Relaxed structures from a DFT study of Mg on Si's site in Si3N4 (P63/m)

They can include metastable forms and reference structures, such as a clean host or a free molecule. Learned potentials proposed many of the starting structures, and made any amorphous part.

A periodic cell (MgN48Si35, charge -1, net moment 1 μB), relaxed in HSE06:
84
Lattice="3.8028 -6.5866 5.8122 -7.6055 0 5.8122 -3.8028 -6.5866 -5.8122" pbc="T T T"
N -2.796 -8.738 -2.179
N -2.401 -4.598 -2.188
N -6.253 -6.434 -2.149
N -1.156 -11.021 -0.92
Si -3.578 -9.294 -0.729
N -5.166 -8.574 -0.719
N -8.977 -6.815 -0.739
N -1.436 -6.763 -0.73
Si -6.196 -5.446 -0.729
Si -1.578 -5.034 -0.74
N -4.779 -4.448 -0.677
N -1.376 -1.962 -0.742
Mg -0.27 -10.577 0.728
N -7.588 -8.78 0.736
N -2.782 -8.765 0.73
N 0.034 -8.591 0.725
Si -5.997 -8.111 0.733
Si -8.968 -7.73 0.73
Si -1.439 -7.677 0.727
N -6.178 -6.389 0.737
N -2.39 -4.594 0.732
Si -3.986 -3.92 0.739
N -3.792 -2.202 0.705
Si -2.207 -1.505 0.719
Si -2.454 -12.038 2.217
Si -5.419 -11.668 2.183
N -3.843 -10.996 2.163
Si -3.582 -9.298 2.186
N -5.17 -8.565 2.19
N -8.968 -6.814 2.204
N -1.444 -6.767 2.187
Si -6.197 -5.44 2.185
Si 1.41 -5.404 2.185
Si -9.157 -5.076 2.164
Si -1.57 -5.039 2.188
N -7.554 -4.396 2.223
N -4.791 -4.429 2.181
N 0.02 -4.373 2.184
Si -7.372 -2.69 2.184
Si 0.218 -2.655 2.177
N -1.374 -1.97 2.175
N -1.149 -11.037 2.373
N -6.225 -11.216 3.637
Si -0.227 -10.551 3.642
Si -7.827 -10.529 3.632
N -0.007 -8.807 3.559
N -2.793 -8.746 3.631
Si -5.995 -8.109 3.647
Si 1.583 -8.119 3.608
Si -8.984 -7.746 3.649
Si -1.383 -7.75 3.619
N -6.168 -6.383 3.644
N 1.338 -6.418 3.589
N -2.42 -4.616 3.635
Si -3.998 -3.915 3.622
N -6.574 -2.167 3.633
N -3.794 -2.215 3.61
Si -2.208 -1.541 3.642
Si -5.161 -1.16 3.628
N -7.591 -8.784 3.729
N -3.753 -10.984 5.046
Si 1.353 -5.447 5.047
Si -5.358 -11.666 5.098
Si -3.569 -9.281 5.083
N -5.143 -8.542 5.093
N -1.416 -6.81 5.076
Si -6.201 -5.403 5.077
Si -1.605 -5.083 5.09
N -7.587 -4.374 5.096
N -4.812 -4.381 5.063
N -0.037 -4.408 5.087
Si -7.388 -2.655 5.082
N -6.068 -11.255 6.538
N -2.77 -8.776 6.539
Si -5.932 -8.027 6.536
Si -1.371 -7.751 6.531
N 1.389 -6.381 6.535
N -6.104 -6.315 6.531
N -2.447 -4.644 6.533
Si -4.005 -3.905 6.521
N -6.583 -2.151 6.536
N -5.147 -8.543 7.984
N -1.412 -6.809 7.981
N -4.805 -4.382 7.955

A periodic cell (MgN48Si35, charge -2), relaxed in HSE06:
84
Lattice="3.8028 -6.5866 5.8122 -7.6055 0 5.8122 -3.8028 -6.5866 -5.8122" pbc="T T T"
N -2.795 -8.743 -2.178
N -2.402 -4.588 -2.183
N -6.262 -6.429 -2.149
N -1.149 -11.018 -0.922
Si -3.573 -9.285 -0.721
N -5.17 -8.57 -0.722
N -8.986 -6.811 -0.744
N -1.454 -6.764 -0.735
Si -6.205 -5.441 -0.727
Si -1.586 -5.048 -0.736
N -4.783 -4.455 -0.671
N -1.373 -1.957 -0.736
Mg -0.274 -10.5 0.729
N -7.596 -8.78 0.708
N -2.775 -8.762 0.728
N 0.026 -8.582 0.739
Si -6.003 -8.111 0.731
Si -8.974 -7.725 0.728
Si -1.367 -7.709 0.731
N -6.191 -6.388 0.738
N -2.393 -4.583 0.736
Si -3.991 -3.919 0.742
N -3.798 -2.199 0.733
Si -2.211 -1.502 0.721
Si -2.445 -12.028 2.214
Si -5.418 -11.661 2.181
N -3.84 -10.994 2.161
Si -3.578 -9.287 2.176
N -5.17 -8.563 2.182
N -8.979 -6.808 2.199
N -1.469 -6.767 2.199
Si -6.209 -5.439 2.188
Si 1.407 -5.418 2.174
Si -9.174 -5.071 2.161
Si -1.577 -5.054 2.189
N -7.565 -4.392 2.221
N -4.796 -4.432 2.184
N 0.015 -4.378 2.186
Si -7.392 -2.68 2.181
Si 0.218 -2.661 2.182
N -1.372 -1.966 2.176
N -1.139 -11.037 2.376
N -6.228 -11.212 3.633
Si -7.833 -10.515 3.623
Si -0.229 -10.536 3.649
N -7.597 -8.788 3.625
N -2.794 -8.754 3.631
Si -6.009 -8.118 3.644
Si 1.57 -8.126 3.609
Si -1.382 -7.753 3.624
Si -8.976 -7.746 3.648
N -6.179 -6.385 3.641
N 1.331 -6.418 3.589
N -2.421 -4.603 3.639
Si -4.004 -3.914 3.622
N -6.577 -2.174 3.632
N -3.798 -2.212 3.608
Si -2.211 -1.536 3.64
Si -5.17 -1.162 3.627
N -0.013 -8.807 3.662
N -3.763 -10.98 5.046
Si 1.361 -5.441 5.042
Si -5.372 -11.661 5.101
Si -3.589 -9.269 5.08
N -5.155 -8.542 5.088
N -1.427 -6.802 5.084
Si -6.206 -5.415 5.083
Si -1.604 -5.078 5.091
N -7.592 -4.379 5.096
N -4.817 -4.383 5.06
N -0.034 -4.405 5.088
Si -7.393 -2.66 5.083
N -6.087 -11.258 6.537
N -2.774 -8.78 6.538
Si -6.019 -8.069 6.536
Si -1.38 -7.752 6.533
N 1.386 -6.377 6.533
N -6.1 -6.324 6.527
N -2.45 -4.637 6.532
Si -4.014 -3.906 6.518
N -6.585 -2.157 6.538
N -5.154 -8.539 7.988
N -1.42 -6.804 7.983
N -4.811 -4.389 7.951

A periodic cell (MgN48Si35, net moment 2 μB), relaxed in DD-RSH-CAM:
84
Lattice="3.8028 -6.5866 5.8122 -7.6055 0 5.8122 -3.8028 -6.5866 -5.8122" pbc="T T T"
N -2.805 -8.751 -2.175
N -2.393 -4.597 -2.173
Si -4.031 -3.964 -2.165
N -6.27 -6.423 -2.14
N -1.121 -11.056 -0.918
Si -3.597 -9.293 -0.727
N -5.178 -8.567 -0.719
N -9.012 -6.816 -0.734
N -1.445 -6.768 -0.731
Si -6.188 -5.443 -0.723
Si -1.578 -5.037 -0.717
N -4.782 -4.438 -0.675
N -1.393 -1.964 -0.742
Mg -0.322 -10.512 0.728
N -7.594 -8.776 0.734
N -2.783 -8.773 0.73
N 0.033 -8.564 0.73
Si -6.004 -8.104 0.731
Si -8.98 -7.754 0.728
Si -1.462 -7.661 0.733
N -6.189 -6.38 0.74
N -2.395 -4.596 0.74
Si -3.986 -3.914 0.744
N -3.801 -2.2 0.708
Si -2.218 -1.501 0.722
Si -2.449 -12.041 2.216
Si -5.409 -11.668 2.161
N -3.835 -10.994 2.169
Si -3.598 -9.291 2.185
N -5.184 -8.561 2.189
N -9.001 -6.818 2.197
N -1.454 -6.769 2.194
Si -6.185 -5.435 2.184
Si 1.41 -5.394 2.186
Si -9.118 -5.105 2.245
Si -1.574 -5.041 2.194
N -7.564 -4.391 2.208
N -4.794 -4.417 2.184
N 0.015 -4.375 2.182
Si -7.384 -2.675 2.182
Si 0.201 -2.658 2.181
N -1.385 -1.963 2.178
N -1.115 -11.076 2.37
N -6.212 -11.206 3.621
Si -7.828 -10.529 3.622
N -2.801 -8.755 3.629
N -0.017 -8.811 3.558
Si -6.011 -8.102 3.643
Si 1.567 -8.118 3.61
Si -1.392 -7.753 3.624
N -6.18 -6.374 3.642
N 1.335 -6.417 3.582
N -2.418 -4.61 3.637
Si -3.994 -3.909 3.625
N -6.593 -2.167 3.631
N -3.806 -2.206 3.616
Si -2.219 -1.532 3.643
Si -5.18 -1.169 3.617
N -7.603 -8.784 3.717
Si -9.002 -7.762 3.656
Si -5.316 -11.693 5.016
Si 1.358 -5.45 5.044
N -3.763 -10.976 5.065
Si -3.579 -9.263 5.081
N -5.17 -8.556 5.097
N -1.419 -6.811 5.077
Si -6.198 -5.39 5.075
Si -1.601 -5.084 5.085
N -7.592 -4.374 5.091
N -4.81 -4.375 5.06
N -0.03 -4.409 5.087
Si -7.407 -2.654 5.083
N -6.055 -11.279 6.538
N -2.785 -8.772 6.538
Si -5.928 -7.993 6.536
Si -1.378 -7.752 6.529
N 1.383 -6.378 6.534
N -6.099 -6.298 6.528
N -2.441 -4.636 6.526
Si -4.003 -3.905 6.516
N -6.6 -2.154 6.537
N -5.173 -8.564 7.975
N -1.419 -6.808 7.98
N -4.8 -4.38 7.953

A periodic cell (MgN48Si35, charge -1, net moment 1 μB), relaxed in DD-RSH-CAM:
84
Lattice="3.8028 -6.5866 5.8122 -7.6055 0 5.8122 -3.8028 -6.5866 -5.8122" pbc="T T T"
N -2.801 -8.741 -2.181
N -2.399 -4.604 -2.189
Si -4.026 -3.962 -2.169
N -6.251 -6.428 -2.147
N -1.15 -11.02 -0.922
Si -3.584 -9.293 -0.73
N -5.17 -8.57 -0.719
N -8.978 -6.822 -0.738
N -1.436 -6.77 -0.733
Si -6.193 -5.441 -0.728
Si -1.577 -5.04 -0.742
N -4.776 -4.444 -0.676
N -1.38 -1.959 -0.74
Mg -0.26 -10.583 0.727
N -7.588 -8.782 0.733
N -2.786 -8.767 0.729
N 0.033 -8.583 0.726
Si -6.001 -8.106 0.733
Si -8.971 -7.738 0.729
Si -1.451 -7.673 0.727
N -6.177 -6.385 0.738
N -2.388 -4.599 0.731
Si -3.982 -3.919 0.739
N -3.793 -2.201 0.709
Si -2.211 -1.499 0.72
Si -2.449 -12.032 2.219
Si -5.414 -11.673 2.184
N -3.841 -10.996 2.165
Si -3.588 -9.296 2.187
N -5.173 -8.561 2.189
N -8.97 -6.822 2.201
N -1.443 -6.773 2.189
Si -6.193 -5.435 2.185
Si 1.412 -5.399 2.185
Si -9.152 -5.084 2.163
Si -1.569 -5.045 2.187
N -7.553 -4.395 2.222
N -4.786 -4.426 2.182
N 0.018 -4.374 2.183
Si -7.379 -2.689 2.184
Si 0.212 -2.656 2.176
N -1.378 -1.967 2.176
N -1.144 -11.035 2.375
N -6.222 -11.22 3.638
Si -7.823 -10.529 3.63
N -0.007 -8.806 3.558
N -2.798 -8.747 3.632
Si -6 -8.104 3.644
Si 1.579 -8.114 3.611
Si -8.986 -7.753 3.646
Si -1.386 -7.755 3.622
N -6.167 -6.378 3.643
N 1.341 -6.413 3.588
N -2.415 -4.62 3.635
Si -3.992 -3.916 3.623
N -6.579 -2.17 3.632
N -3.794 -2.215 3.612
Si -2.211 -1.535 3.642
Si -5.165 -1.165 3.628
N -7.592 -8.786 3.728
N -3.752 -10.983 5.048
Si 1.358 -5.441 5.046
Si -5.352 -11.674 5.098
Si -3.576 -9.279 5.083
N -5.15 -8.538 5.091
N -1.416 -6.814 5.077
Si -6.198 -5.397 5.075
Si -1.601 -5.087 5.09
N -7.588 -4.375 5.094
N -4.806 -4.381 5.064
N -0.035 -4.407 5.086
Si -7.395 -2.656 5.081
N -6.059 -11.263 6.538
N -2.776 -8.775 6.54
Si -5.925 -8.016 6.536
Si -1.375 -7.756 6.532
N 1.392 -6.375 6.535
N -6.109 -6.309 6.53
N -2.44 -4.647 6.533
Si -3.998 -3.906 6.522
N -6.589 -2.156 6.535
N -5.154 -8.539 7.986
N -1.413 -6.813 7.983
N -4.8 -4.384 7.954

A periodic cell (MgN48Si35, charge -2), relaxed in DD-RSH-CAM:
84
Lattice="3.8028 -6.5866 5.8122 -7.6055 0 5.8122 -3.8028 -6.5866 -5.8122" pbc="T T T"
N -2.8 -8.744 -2.182
N -2.402 -4.595 -2.188
N -6.258 -6.425 -2.146
N -1.143 -11.022 -0.925
Si -3.576 -9.285 -0.724
N -5.17 -8.566 -0.72
N -8.986 -6.818 -0.743
N -1.454 -6.768 -0.738
Si -6.203 -5.437 -0.724
Si -1.587 -5.052 -0.741
N -4.782 -4.45 -0.669
N -1.378 -1.955 -0.735
Mg -0.266 -10.499 0.729
N -7.594 -8.781 0.709
N -2.782 -8.762 0.727
N 0.027 -8.576 0.737
Si -6.004 -8.107 0.732
Si -8.975 -7.733 0.727
Si -1.369 -7.712 0.728
N -6.188 -6.384 0.74
N -2.392 -4.59 0.734
Si -3.986 -3.918 0.743
N -3.798 -2.198 0.734
Si -2.213 -1.498 0.722
Si -2.443 -12.024 2.218
Si -5.413 -11.663 2.185
N -3.838 -10.99 2.165
Si -3.581 -9.284 2.178
N -5.172 -8.558 2.183
N -8.98 -6.815 2.197
N -1.469 -6.77 2.195
Si -6.205 -5.433 2.188
Si 1.407 -5.415 2.175
Si -9.168 -5.078 2.159
Si -1.576 -5.058 2.188
N -7.563 -4.392 2.219
N -4.791 -4.428 2.186
N 0.013 -4.379 2.184
Si -7.398 -2.68 2.181
Si 0.211 -2.663 2.18
N -1.377 -1.962 2.178
N -1.136 -11.037 2.38
N -6.226 -11.216 3.634
Si -7.832 -10.517 3.619
N -7.598 -8.789 3.625
N -2.798 -8.751 3.633
Si -6.012 -8.115 3.644
Si 1.565 -8.125 3.609
Si -8.978 -7.751 3.646
Si -1.385 -7.751 3.622
N -6.177 -6.38 3.64
N 1.333 -6.417 3.589
N -2.418 -4.606 3.638
Si -3.998 -3.913 3.625
N -6.582 -2.174 3.633
N -3.798 -2.212 3.611
Si -2.213 -1.533 3.643
Si -5.172 -1.166 3.627
Si -0.226 -10.534 3.652
N -0.017 -8.804 3.659
N -3.762 -10.98 5.048
Si 1.363 -5.438 5.041
Si -5.365 -11.667 5.1
Si -3.595 -9.268 5.081
N -5.16 -8.539 5.088
N -1.427 -6.807 5.086
Si -6.205 -5.411 5.082
Si -1.601 -5.081 5.09
N -7.595 -4.38 5.092
N -4.812 -4.384 5.061
N -0.034 -4.404 5.087
Si -7.4 -2.662 5.083
N -6.08 -11.27 6.535
N -2.78 -8.777 6.539
Si -6.021 -8.06 6.537
Si -1.382 -7.755 6.536
N 1.39 -6.372 6.535
N -6.105 -6.316 6.527
N -2.441 -4.638 6.533
Si -4.006 -3.907 6.518
N -6.59 -2.159 6.536
N -4.807 -4.391 7.946
N -5.16 -8.539 7.988
N -1.42 -6.806 7.985
